Relaxed structures: AuAgZn2

One point defect at a time was put into AuAgZn2: Zn vacancy; Ag vacancy. The perfect cell has 32 atoms. Its lattice was held, and the atoms relaxed.

A neutral Zn vacancy in AuAgZn2 (Fm-3m), 32-atom cell, relaxed in PBEsol (VASP):
{"group": "F-43m", "cell": {"a": 12.483}, "sites": [["Ag", "16e", 0.1242, 0.1242, 0.1242], ["Ag", "16e", 0.1329, 0.1329, 0.6329], ["Au", "16e", 0.1247, 0.1247, 0.3753], ["Au", "16e", 0.1249, 0.1249, 0.8751], ["Zn", "4a", 0, 0, 0], ["Zn", "4b", 0, 0, 0.5], ["Zn", "4c", 0.25, 0.25, 0.25], ["Zn", "24f", 0, 0, 0.2533], ["Zn", "24g", 0.0001, 0.25, 0.75]]}

A neutral Ag vacancy in AuAgZn2 (Fm-3m), 32-atom cell, relaxed in PBEsol (VASP):
{"group": "Fm-3m", "cell": {"a": 12.483}, "sites": [["Ag", "4b", 0, 0, 0.5], ["Ag", "24d", 0, 0.25, 0.25], ["Au", "8c", 0.25, 0.25, 0.25], ["Au", "24e", 0, 0, 0.2508], ["Zn", "32f", 0.1187, 0.1187, 0.1187], ["Zn", "32f", 0.1257, 0.1257, 0.3743]]}
